Relaxed structures: Pd2GeSi

In Pd2GeSi, one Si atom in 8 was replaced by Al, Ni or Zn. All runs used one cell of 32 atoms, in which the atoms and the lattice relaxed.

Al substituting for Si in Pd2GeSi (Pmc21), 1 in 8, relaxed in PBE:
32
Lattice="0 6.2909 5.7481 0 -6.2869 5.7438 7.0203 0.002 5.746" pbc="T T T"
Ge 0.007 -2.045 3.896
Ge 0.017 4.259 3.909
Si 1.755 1.061 4.689
Pd 1.755 -2.773 5.695
Pd 3.527 -0.348 5.753
Pd 1.755 3.543 5.768
Ge 0.014 -4.232 6.783
Ge 3.497 -4.232 6.783
Ge 3.514 2.028 6.784
Si 5.244 -1.103 7.546
Al 1.755 -1.078 7.576
Si 1.755 5.209 7.553
Pd 3.537 -5.942 8.638
Pd 1.755 -3.578 8.644
Pd 5.254 -3.523 8.614
Pd 6.993 0.347 8.641
Pd 1.755 2.724 8.606
Pd 5.277 2.766 8.616
Pd 3.589 0.381 8.682
Ge 3.503 4.246 9.644
Ge 3.493 -2.028 9.653
Si 5.258 -5.16 10.445
Si 1.755 1.073 10.398
Si 5.272 1.129 10.447
Pd 5.262 -2.739 11.483
Pd 3.512 -0.345 11.534
Pd 7.003 -0.346 11.499
Pd 5.268 3.55 11.485
Pd 7.018 5.944 11.537
Ge 7.016 2.03 12.53
Si 5.286 -1.101 13.292
Pd 6.942 0.383 14.428

Ni substituting for Si in Pd2GeSi (Pmc21), 1 in 8, relaxed in PBE:
32
Lattice="0 6.4244 5.7468 0 -6.4131 5.7346 6.8067 0.0056 5.7407" pbc="T T T"
Si 1.702 1.017 4.705
Pd 1.702 -2.844 5.69
Pd 3.436 -0.358 5.752
Pd 1.702 3.613 5.765
Pd 0.012 6.074 5.773
Ge 0.021 -4.344 6.767
Ge 3.382 -4.344 6.767
Ge 0.004 2.033 6.781
Ge 3.399 2.033 6.781
Si 5.018 -1.158 7.525
Si 1.702 5.301 7.54
Ni 1.702 -1.23 7.79
Pd 3.492 -6.1 8.602
Pd 5.033 -3.545 8.613
Pd 6.718 0.319 8.608
Pd 1.702 2.83 8.586
Pd 5.177 2.873 8.619
Pd 1.702 -3.811 8.686
Pd 3.559 0.485 8.729
Ge 0.164 -1.954 9.511
Ge 3.239 -1.954 9.511
Ge 6.794 -2.051 9.641
Ge 3.417 4.367 9.648
Si 1.702 1.149 10.345
Si 5.071 -5.217 10.447
Si 5.139 1.201 10.453
Pd 5.074 -2.795 11.457
Pd 6.774 -0.352 11.492
Pd 3.391 -0.339 11.507
Pd 5.136 3.623 11.463
Si 5.192 -1.153 13.266
Pd 6.651 0.49 14.469

Zn substituting for Si in Pd2GeSi (Pmc21), 1 in 8, relaxed in PBE:
32
Lattice="0 6.345 5.7731 0 -6.3352 5.7625 6.9241 0.0049 5.7678" pbc="T T T"
Ge 0.001 -2.047 3.909
Si 1.731 1.051 4.71
Pd 1.731 -2.838 5.674
Pd 3.507 -0.337 5.754
Pd 1.731 3.571 5.804
Pd 0.006 5.998 5.819
Ge 0.026 -4.272 6.818
Ge 3.436 -4.272 6.818
Ge 3.469 2.024 6.82
Zn 1.731 -1.102 7.587
Si 5.149 -1.121 7.566
Si 1.731 5.245 7.585
Pd 5.162 -3.53 8.649
Pd 1.731 2.758 8.626
Pd 3.513 -5.999 8.657
Pd 1.731 -3.641 8.717
Pd 6.873 0.342 8.663
Pd 3.583 0.412 8.75
Pd 5.224 2.81 8.654
Ge 0.046 -2.009 9.68
Ge 3.416 -2.009 9.68
Ge 3.461 4.298 9.682
Si 1.731 1.102 10.417
Si 5.188 -5.176 10.487
Si 5.198 1.164 10.492
Pd 5.189 -2.762 11.526
Pd 6.879 -0.332 11.522
Pd 5.198 3.578 11.532
Pd 3.456 -0.338 11.582
Ge 6.918 2.029 12.588
Si 5.237 -1.116 13.334
Pd 6.803 0.417 14.518
